Relaxed structures: HZnOF

Shear strain was applied to HZnOF between [100] and [010]. The strain is the decrease of the right angle between them, in hundredths of a radian. Only the atoms relaxed in the strained cells.

HZnOF (Pnma), relaxed in optPBE-vdW (VASP):
{"group": "Pnma", "cell": {"a": 10.526, "b": 3.19, "c": 4.704}, "sites": [["F", "4c", 0.1969, 0.75, 0.2907], ["H", "4c", 0.0819, 0.75, 0.5934], ["O", "4c", 0.0558, 0.75, 0.7938], ["Zn", "4c", 0.128, 0.25, 0.018]]}

HZnOF (Pnma), relaxed in LDA (CP2K):
{"group": "Pnma", "cell": {"a": 10.186, "b": 3.108, "c": 4.53}, "sites": [["F", "4c", 0.1943, 0.75, 0.3025], ["H", "4c", 0.0903, 0.75, 0.584], ["O", "4c", 0.0582, 0.75, 0.7916], ["Zn", "4c", 0.1262, 0.25, 0.0227]]}

HZnOF (Pnma), +1.5% shear strain between [100] and [010], relaxed in HSE06 (our DFT code):
{"group": "P2_1/c", "cell": {"a": 3.148, "b": 4.705, "c": 10.352, "beta": 90.86}, "sites": [["F", "4e", 0.2487, 0.7095, 0.1973], ["H", "4e", 0.2529, 0.1021, 0.5831], ["O", "4e", 0.2514, 0.2009, 0.057], ["Zn", "4e", 0.2466, 0.0223, 0.8716]]}

HZnOF (Pnma), +1.5% shear strain between [100] and [010], relaxed in PBEsol (our DFT code):
{"group": "P2_1/c", "cell": {"a": 3.134, "b": 4.638, "c": 10.3, "beta": 90.86}, "sites": [["F", "4e", 0.2489, 0.6972, 0.1944], ["H", "4e", 0.2528, 0.0963, 0.5894], ["O", "4e", 0.2515, 0.2018, 0.0591], ["Zn", "4e", 0.2465, 0.0262, 0.8732]]}

HZnOF (Pnma), +1.5% shear strain between [100] and [010], relaxed in r2SCAN (our DFT code):
{"group": "P2_1/c", "cell": {"a": 3.127, "b": 4.631, "c": 10.311, "beta": 90.86}, "sites": [["F", "4e", 0.25, 0.7187, 0.1993], ["H", "4e", 0.2526, 0.0885, 0.5788], ["O", "4e", 0.2507, 0.2099, 0.0539], ["Zn", "4e", 0.2472, 0.0153, 0.8714]]}

HZnOF (Pnma), +1.5% shear strain between [100] and [010], relaxed in optPBE-vdW (VASP):
{"group": "P2_1/c", "cell": {"a": 3.191, "b": 4.704, "c": 10.525, "beta": 90.86}, "sites": [["F", "4e", 0.2489, 0.709, 0.1969], ["H", "4e", 0.253, 0.0937, 0.5819], ["O", "4e", 0.2515, 0.2061, 0.0558], ["Zn", "4e", 0.2466, 0.0181, 0.872]]}

HZnOF (Pnma), +1.5% shear strain between [100] and [010], relaxed in LDA (CP2K):
{"group": "P2_1/c", "cell": {"a": 3.108, "b": 4.532, "c": 10.185, "beta": 90.86}, "sites": [["F", "4e", 0.25, 0.6974, 0.1944], ["H", "4e", 0.2524, 0.0844, 0.5904], ["O", "4e", 0.2511, 0.2083, 0.0582], ["Zn", "4e", 0.2467, 0.0228, 0.8738]]}

HZnOF (Pnma), +3% shear strain between [100] and [010], relaxed in HSE06 (our DFT code):
{"group": "P2_1/c", "cell": {"a": 3.148, "b": 4.705, "c": 10.353, "beta": 91.72}, "sites": [["F", "4e", 0.2473, 0.7089, 0.1973], ["H", "4e", 0.2558, 0.1022, 0.5832], ["O", "4e", 0.2529, 0.2009, 0.0571], ["Zn", "4e", 0.2432, 0.0222, 0.8716]]}

HZnOF (Pnma), +3% shear strain between [100] and [010], relaxed in PBEsol (our DFT code):
{"group": "P2_1/c", "cell": {"a": 3.135, "b": 4.638, "c": 10.3, "beta": 91.72}, "sites": [["F", "4e", 0.2477, 0.6967, 0.1945], ["H", "4e", 0.2555, 0.0963, 0.5895], ["O", "4e", 0.2531, 0.2018, 0.0591], ["Zn", "4e", 0.243, 0.026, 0.8732]]}

HZnOF (Pnma), +3% shear strain between [100] and [010], relaxed in r2SCAN (our DFT code):
{"group": "P2_1/c", "cell": {"a": 3.127, "b": 4.631, "c": 10.312, "beta": 91.72}, "sites": [["F", "4e", 0.2499, 0.7184, 0.1993], ["H", "4e", 0.2553, 0.0886, 0.5789], ["O", "4e", 0.2514, 0.2099, 0.0539], ["Zn", "4e", 0.2443, 0.0152, 0.8714]]}

HZnOF (Pnma), +3% shear strain between [100] and [010], relaxed in optPBE-vdW (VASP):
{"group": "P2_1/c", "cell": {"a": 3.191, "b": 4.704, "c": 10.526, "beta": 91.72}, "sites": [["F", "4e", 0.2478, 0.7085, 0.1968], ["H", "4e", 0.256, 0.0937, 0.582], ["O", "4e", 0.253, 0.206, 0.0558], ["Zn", "4e", 0.2431, 0.018, 0.872]]}

HZnOF (Pnma), +3% shear strain between [100] and [010], relaxed in LDA (CP2K):
{"group": "P2_1/c", "cell": {"a": 3.108, "b": 4.532, "c": 10.185, "beta": 91.72}, "sites": [["F", "4e", 0.25, 0.6967, 0.1943], ["H", "4e", 0.2549, 0.0845, 0.5905], ["O", "4e", 0.2521, 0.2081, 0.0583], ["Zn", "4e", 0.2435, 0.0229, 0.8738]]}

HZnOF (Pnma), +4.5% shear strain between [100] and [010], relaxed in HSE06 (our DFT code):
{"group": "P2_1/c", "cell": {"a": 3.149, "b": 4.705, "c": 10.355, "beta": 92.58}, "sites": [["F", "4e", 0.2456, 0.7079, 0.1972], ["H", "4e", 0.2588, 0.1024, 0.5834], ["O", "4e", 0.2546, 0.2007, 0.0571], ["Zn", "4e", 0.2397, 0.022, 0.8716]]}

HZnOF (Pnma), +4.5% shear strain between [100] and [010], relaxed in PBEsol (our DFT code):
{"group": "P2_1/c", "cell": {"a": 3.135, "b": 4.638, "c": 10.302, "beta": 92.58}, "sites": [["F", "4e", 0.2467, 0.6962, 0.1945], ["H", "4e", 0.2583, 0.0964, 0.5896], ["O", "4e", 0.2546, 0.2018, 0.0591], ["Zn", "4e", 0.2395, 0.0256, 0.8732]]}

HZnOF (Pnma), +4.5% shear strain between [100] and [010], relaxed in r2SCAN (our DFT code):
{"group": "P2_1/c", "cell": {"a": 3.128, "b": 4.631, "c": 10.314, "beta": 92.58}, "sites": [["F", "4e", 0.2498, 0.7178, 0.1993], ["H", "4e", 0.2579, 0.0887, 0.579], ["O", "4e", 0.2522, 0.2098, 0.0539], ["Zn", "4e", 0.2414, 0.0151, 0.8714]]}

HZnOF (Pnma), +4.5% shear strain between [100] and [010], relaxed in optPBE-vdW (VASP):
{"group": "P2_1/c", "cell": {"a": 3.191, "b": 4.704, "c": 10.527, "beta": 92.58}, "sites": [["F", "4e", 0.2465, 0.7077, 0.1968], ["H", "4e", 0.259, 0.0939, 0.5822], ["O", "4e", 0.2548, 0.2059, 0.0559], ["Zn", "4e", 0.2394, 0.0178, 0.8721]]}

HZnOF (Pnma), +4.5% shear strain between [100] and [010], relaxed in LDA (CP2K):
{"group": "P2_1/c", "cell": {"a": 3.109, "b": 4.532, "c": 10.187, "beta": 92.58}, "sites": [["F", "4e", 0.2499, 0.696, 0.1942], ["H", "4e", 0.2573, 0.0846, 0.5906], ["O", "4e", 0.2532, 0.208, 0.0584], ["Zn", "4e", 0.2401, 0.0227, 0.8738]]}
